Ru3Sb (Pm-3m)

Ru3Sb was built from Ni3Ge (Pm-3m) by replacing Ge by Sb, then replacing Ni by Ru.

VASP relaxed the cell in PBEsol, with PBE PAW potentials (Ru_pv, Sb), a 500 eV cutoff, Gaussian smearing of 0.1 eV. A copy was also relaxed with the machine-learned potential SevenNet-l3i5 and PBE (GPAW).

Computing times, on virtual CPUs of a shared server
Method | k-points | One run
PBEsol (VASP) | 9×9×9 | not given
PBE (GPAW) | 9×9×9 | 44 s on 2 CPUs
r2SCAN (VASP) | 9×9×9 | not given
SevenNet-l3i5 | n/a | under 1 s on 1 CPU
One run is the wall time to compute the 4-atom cell from scratch, at fixed geometry with those k-points, plus any analysis of its bands, orbitals and charges, which differs between methods.

The density of states is a broadened average over interpolated bands, and can be 20% or more from the value at the Fermi level itself. The Fermi velocity is from interpolated bands, which at times puts it 10 to 20% too low.

The crystal is cubic (Pm-3m). Its primitive cell in extended XYZ format, in Å:
4
Lattice="3.903 0 0 0 3.903 0 0 0 3.903" pbc="T T T"
Ru 1.951 0 1.951
Ru 0 1.951 1.951
Ru 1.951 1.951 0
Sb 0 0 0

At 0 K, PBEsol finds no imaginary vibration at the zone centre, though SevenNet-l3i5 finds it unstable, with imaginary vibration in a supercell of 32 atoms (down to 69i cm⁻¹). In PBEsol it is unstable against its elements.

Formation energy (eV/atom): PBEsol gives 0.293, SevenNet-l3i5 gives 0.098, PBE gives 0.299
Volume per atom (Å³): PBEsol gives 14.86, SevenNet-l3i5 gives 15.21, PBE gives 15.37
Bulk modulus (GPa): PBEsol gives 258, SevenNet-l3i5 gives 254
Density of states at E_F (states/eV per atom): PBEsol gives 1.68, PBE gives 1.83
Shear modulus (GPa): PBEsol gives 74, SevenNet-l3i5 gives 44
Debye temperature from elasticity (K): PBEsol gives 342, SevenNet-l3i5 gives 266
Highest phonon at Γ (cm⁻¹): PBEsol gives 213, SevenNet-l3i5 gives 190
Mean Fermi velocity (10⁵ m/s): PBEsol gives 2.3, PBE gives 2.2

It has no band gap in PBEsol, and the states at the Fermi level are mainly Ru d. With 12×12×12 k-points in place of 9×9×9, PBEsol gives a mean Fermi velocity of 2.5 × 10⁵ m/s.